Relaxed structures: BaNiSb

Films of BaNiSb were cut with (001) or (110) faces. Each has the bulk's composition, and bare surfaces. Indices refer to the conventional cell of the ordered crystal (P213). The in-plane lattice was held at the bulk's, and all atoms relaxed.

The (110) surface of BaNiSb (P213), 9.7 Å film, relaxed in r2SCAN:
24
Lattice="6.9082 0 0 0 9.7696 0 0 0 22.4001" pbc="T T F"
Ba 2.838 7.533 6.738
Sb 6.211 6.378 7.317
Ba 4.171 3.323 7.546
Ni 2.344 0.894 8.171
Sb 0.561 2.482 8.392
Ni 1.006 4.917 8.369
Ni 4.555 7.205 9.026
Sb 4.262 9.681 9.173
Ba 0.69 8.67 9.838
Sb 2.802 5.653 9.9
Ni 5.856 1.598 10.06
Ba 6.154 4.924 10.972
Ba 2.7 2.403 11.428
Ni 2.402 5.729 12.341
Sb 6.256 1.674 12.5
Ba 4.144 8.426 12.562
Sb 0.808 7.416 13.227
Ni 1.101 0.122 13.374
Ni 4.46 2.41 14.031
Sb 4.015 4.845 14.008
Ni 5.798 6.433 14.229
Ba 0.717 4.005 14.854
Sb 2.757 0.949 15.083
Ba 6.292 9.563 15.662

The (110) surface of BaNiSb (P213), 9.7 Å film, relaxed in PBEsol:
24
Lattice="6.824 0 0 0 9.6506 0 0 0 22.4001" pbc="T T F"
Ba 2.79 7.425 6.816
Sb 6.123 6.311 7.357
Ba 4.101 3.285 7.607
Ni 2.302 0.849 8.163
Sb 0.558 2.465 8.407
Ni 1.002 4.878 8.387
Ni 4.52 7.118 9.089
Sb 4.222 9.569 9.191
Sb 2.774 5.576 9.927
Ba 0.695 8.572 9.866
Ni 5.772 1.614 10.06
Ba 6.084 4.874 10.979
Ba 2.672 2.364 11.421
Ni 2.36 5.624 12.34
Sb 6.186 1.662 12.473
Ba 4.107 8.317 12.534
Sb 0.81 7.319 13.209
Ni 1.108 0.12 13.311
Ni 4.414 2.36 14.013
Sb 3.97 4.773 13.993
Ni 5.714 6.389 14.237
Ba 0.689 3.953 14.794
Sb 2.711 0.927 15.043
Ba 6.202 9.463 15.584
